Crystal record: NiCo2Cu (I4/mmm)

NiCo2Cu was derived from RhCo2Cu (I4/mmm; itself made from Co by substitution) by replacing Rh by Ni.

The geometry is from PBEsol (VASP, 500 eV cutoff) under symmetry constraints. Values from the machine-learned potential MACE-MPA-0 follow a separate relaxation.

Computing times, on virtual CPUs of a shared server
Method | k-points | One run
PBEsol (VASP) | 14×14×14 | 3.9 min on 1 CPU
r2SCAN (VASP) | 14×14×14 | 9.9 min on 4 CPUs
MACE-MPA-0 | n/a | under 1 s on 1 CPU
One run is the wall time to compute the 4-atom cell from scratch, at fixed geometry with those k-points, plus any analysis of its bands, orbitals and charges, which differs between methods.

The plasma energy is the unscreened one, from the bands' slopes on the Fermi surface, which was sampled on a fine grid of its own, and not on the k-mesh. It is not the plasmon's energy, which is shifted by transitions between bands. Among metals that have been measured, Drude fits to optical data mostly come within 10% of such values for simple and noble metals. They are up to about 40% lower for transition metals and their compounds, and lower still for strongly correlated ones. The mean over directions is a root mean square. Bulk NiCo2Cu was computed with parallel spins. At its relaxed geometry under PBEsol, the lower of two antiparallel starts ends about 45 meV per magnetic atom higher, and no other order was tried.

The crystal is tetragonal (I4/mmm). Its primitive cell in JSON:
{"lattice_angstrom": [[-1.7154, 1.7154, 3.6117], [1.7154, -1.7154, 3.6117], [1.7154, 1.7154, -3.6117]], "species": ["Co", "Co", "Cu", "Ni"], "fractional": [[0.75, 0.25, 0.5], [0.25, 0.75, 0.5], [0.5, 0.5, 0.0], [0.0, 0.0, 0.0]]}

Property | PBEsol | MACE-MPA-0
Formation energy (eV/atom) | 0.110 | 0.103
Spin moment per atom (μB) | 0.95 | n/a
Volume per atom (Å³) | 10.63 | 11.18
Drude plasma energy (mean over directions), in eV | 6.18 | n/a

It has no band gap in PBEsol, and the states at the Fermi level are mainly Co d and Ni d.

At 0 K, MACE-MPA-0 finds no imaginary vibration in a supercell of 32 atoms. In PBEsol it is unstable against its elements.